Relaxed structures: AlB2

In AlB2, one Al atom in 8 was replaced by Cu or Zn. All runs used one cell of 24 atoms, in which the atoms and the lattice relaxed.

AlB2 (P6/mmm), relaxed in MS-B86bl (VASP):
{"group": "P6/mmm", "cell": {"a": 3.011, "c": 3.318}, "sites": [["Al", "1a", 0, 0, 0], ["B", "2d", "1/3", "2/3", 0.5]]}

Cu substituting for Al in AlB2 (P6/mmm), 1 in 8, relaxed in r2SCAN (VASP):
{"group": "P6/mmm", "cell": {"a": 5.995, "c": 6.487}, "sites": [["Al", "1b", 0, 0, 0.5], ["Al", "3f", 0, 0.5, 0], ["Al", "3g", 0, 0.5, 0.5], ["B", "4h", "1/3", "2/3", 0.2506], ["B", "12o", 0.1666, 0.3332, 0.2528], ["Cu", "1a", 0, 0, 0]]}

Cu substituting for Al in AlB2 (P6/mmm), 1 in 8, relaxed in PBEsol (GPAW):
{"group": "P6/mmm", "cell": {"a": 6.01, "c": 6.492}, "sites": [["Al", "1b", 0, 0, 0.5], ["Al", "3f", 0, 0.5, 0], ["Al", "3g", 0, 0.5, 0.5], ["B", "4h", "1/3", "2/3", 0.2501], ["B", "12o", 0.1664, 0.3328, 0.2521], ["Cu", "1a", 0, 0, 0]]}

Cu substituting for Al in AlB2 (P6/mmm), 1 in 8, relaxed in MS-B86bl (VASP):
{"group": "P6/mmm", "cell": {"a": 6.026, "c": 6.584}, "sites": [["Al", "1b", 0, 0, 0.5], ["Al", "3f", 0, 0.5, 0], ["Al", "3g", 0, 0.5, 0.5], ["B", "4h", "1/3", "2/3", 0.2507], ["B", "12o", 0.1663, 0.3326, 0.2519], ["Cu", "1a", 0, 0, 0]]}

Zn substituting for Al in AlB2 (P6/mmm), 1 in 8, relaxed in r2SCAN (VASP):
{"group": "P6/mmm", "cell": {"a": 6.009, "c": 6.515}, "sites": [["Al", "1b", 0, 0, 0.5], ["Al", "3f", 0, 0.5, 0], ["Al", "3g", 0, 0.5, 0.5], ["B", "4h", "1/3", "2/3", 0.2514], ["B", "12o", 0.1672, 0.3343, 0.2536], ["Zn", "1a", 0, 0, 0]]}

Zn substituting for Al in AlB2 (P6/mmm), 1 in 8, relaxed in PBEsol (GPAW):
{"group": "P6/mmm", "cell": {"a": 6.019, "c": 6.522}, "sites": [["Al", "1b", 0, 0, 0.5], ["Al", "3f", 0, 0.5, 0], ["Al", "3g", 0, 0.5, 0.5], ["B", "4h", "1/3", "2/3", 0.2511], ["B", "12o", 0.167, 0.334, 0.2529], ["Zn", "1a", 0, 0, 0]]}

Zn substituting for Al in AlB2 (P6/mmm), 1 in 8, relaxed in MS-B86bl (VASP):
{"group": "P6/mmm", "cell": {"a": 6.036, "c": 6.633}, "sites": [["Al", "1b", 0, 0, 0.5], ["Al", "3f", 0, 0.5, 0], ["Al", "3g", 0, 0.5, 0.5], ["B", "4h", "1/3", "2/3", 0.2518], ["B", "12o", 0.167, 0.334, 0.2533], ["Zn", "1a", 0, 0, 0]]}
